Relaxed structures: NiSnBi

Films of NiSnBi with (11-20) faces were cut to different thicknesses. Each has the bulk's composition, and bare surfaces. Indices refer to the conventional cell of the ordered crystal (R-3m). The in-plane lattice was held at the bulk's, and all atoms relaxed.

NiSnBi (R-3m), relaxed in PBEsol:
{"group": "R-3m", "cell": {"a": 4.243, "c": 25.863}, "sites": [["Bi", "6c", 0, 0, 0.3839], ["Ni", "6c", 0, 0, 0.233], ["Sn", "6c", 0, 0, 0.1301]]}

The (11-20) surface of NiSnBi (R-3m), 4.2 Å film, relaxed in r2SCAN:
12
Lattice="9.2896 0.0916 0 -2.0099 7.0733 0 0 0 15.1216" pbc="T T F"
Sn 4.954 1.89 6.081
Sn 2.326 5.275 6.081
Bi 2.1 0.213 6.577
Bi 5.18 6.952 6.577
Ni 2.679 2.767 6.682
Ni 4.6 4.397 6.682
Ni 5.605 0.861 8.44
Ni 1.674 6.304 8.44
Bi 6.185 3.416 8.544
Bi 1.095 3.749 8.544
Sn 3.331 1.738 9.041
Sn 3.949 5.427 9.041

The (11-20) surface of NiSnBi (R-3m), 4.2 Å film, relaxed in PBEsol:
12
Lattice="8.9624 -0.0001 0 -2.0089 7.0697 0 0 0 15.1216" pbc="T T F"
Sn 4.766 1.794 6.057
Sn 2.188 5.276 6.057
Bi 1.917 0.239 6.583
Bi 5.036 6.831 6.583
Ni 2.52 2.769 6.74
Ni 4.433 4.3 6.74
Ni 5.438 0.765 8.382
Ni 1.516 6.304 8.382
Bi 6.041 3.296 8.538
Bi 0.913 3.774 8.538
Sn 3.192 1.741 9.065
Sn 3.761 5.329 9.065

The (11-20) surface of NiSnBi (R-3m), 6.4 Å film, relaxed in r2SCAN:
18
Lattice="9.2896 0.0916 0 -2.0099 7.0733 0 0 0 17.2431" pbc="T T F"
Sn 5.331 2.284 6.249
Sn 1.949 4.881 6.249
Bi 7.398 0.115 6.5
Bi -0.118 7.049 6.5
Ni 2.795 2.515 6.704
Ni 4.484 4.65 6.704
Sn 3.719 1.249 8.622
Ni 6.3 1.335 8.622
Bi 0.818 3.074 8.622
Bi 6.462 4.091 8.622
Ni 0.98 5.83 8.622
Sn 3.56 5.916 8.622
Ni 2.795 2.515 10.539
Ni 4.484 4.65 10.539
Bi 7.398 0.115 10.743
Bi -0.118 7.049 10.743
Sn 5.331 2.284 10.994
Sn 1.949 4.881 10.994

The (11-20) surface of NiSnBi (R-3m), 6.4 Å film, relaxed in PBEsol:
18
Lattice="8.9624 -0.0001 0 -2.0089 7.0697 0 0 0 17.2431" pbc="T T F"
Sn 5.172 2.227 6.235
Sn 1.781 4.843 6.235
Bi 1.722 0 6.517
Bi 7.24 0 6.517
Ni 2.645 2.499 6.726
Ni 4.308 4.57 6.726
Sn 3.612 1.226 8.622
Ni 6.195 1.282 8.622
Bi 0.665 3.009 8.622
Bi 6.289 4.06 8.622
Ni 0.758 5.787 8.622
Sn 3.341 5.843 8.622
Ni 2.645 2.499 10.517
Ni 4.308 4.57 10.517
Bi 1.722 0 10.726
Bi 7.24 0 10.726
Sn 5.172 2.227 11.008
Sn 1.781 4.843 11.008

The (11-20) surface of NiSnBi (R-3m), 8.5 Å film, relaxed in r2SCAN:
24
Lattice="9.2896 0.0916 0 -2.0099 7.0733 0 0 0 19.3647" pbc="T T F"
Bi 7.3 0.615 6.439
Sn 4.984 2.522 6.374
Sn 2.296 4.643 6.374
Bi -0.02 6.55 6.439
Ni 2.467 2.063 6.597
Ni 4.813 5.102 6.597
Bi 0.751 2.871 8.5
Bi 6.528 4.294 8.5
Sn 3.428 1.022 8.657
Ni 6.035 1.594 8.683
Ni 1.245 5.571 8.683
Sn 3.852 6.143 8.657
Ni 2.25 2.035 10.682
Sn 4.857 2.606 10.708
Sn 2.423 4.559 10.708
Ni 5.03 5.13 10.682
Bi 7.533 0.757 10.865
Bi -0.254 6.407 10.865
Ni 5.818 1.566 12.767
Ni 1.462 5.599 12.767
Bi 0.985 3.013 12.925
Bi 6.295 4.152 12.925
Sn 3.301 1.106 12.991
Sn 3.979 6.059 12.991

The (11-20) surface of NiSnBi (R-3m), 8.5 Å film, relaxed in PBEsol:
24
Lattice="8.9624 -0.0001 0 -2.0089 7.0697 0 0 0 19.3647" pbc="T T F"
Sn 4.78 2.513 6.407
Sn 2.174 4.556 6.407
Bi 7.153 0.608 6.472
Bi -0.199 6.462 6.472
Ni 2.277 1.975 6.625
Ni 4.676 5.094 6.625
Bi 0.575 2.774 8.511
Bi 6.378 4.296 8.511
Sn 3.277 0.959 8.674
Ni 5.892 1.573 8.682
Ni 1.061 5.497 8.682
Sn 3.676 6.111 8.674
Ni 2.066 1.962 10.683
Sn 4.681 2.576 10.691
Sn 2.273 4.494 10.691
Ni 4.888 5.107 10.683
Bi 7.383 0.761 10.854
Bi -0.429 6.308 10.854
Ni 5.681 1.56 12.739
Ni 1.273 5.51 12.739
Bi 0.805 2.927 12.893
Bi 6.148 4.143 12.893
Sn 3.178 1.021 12.957
Sn 3.775 6.048 12.957
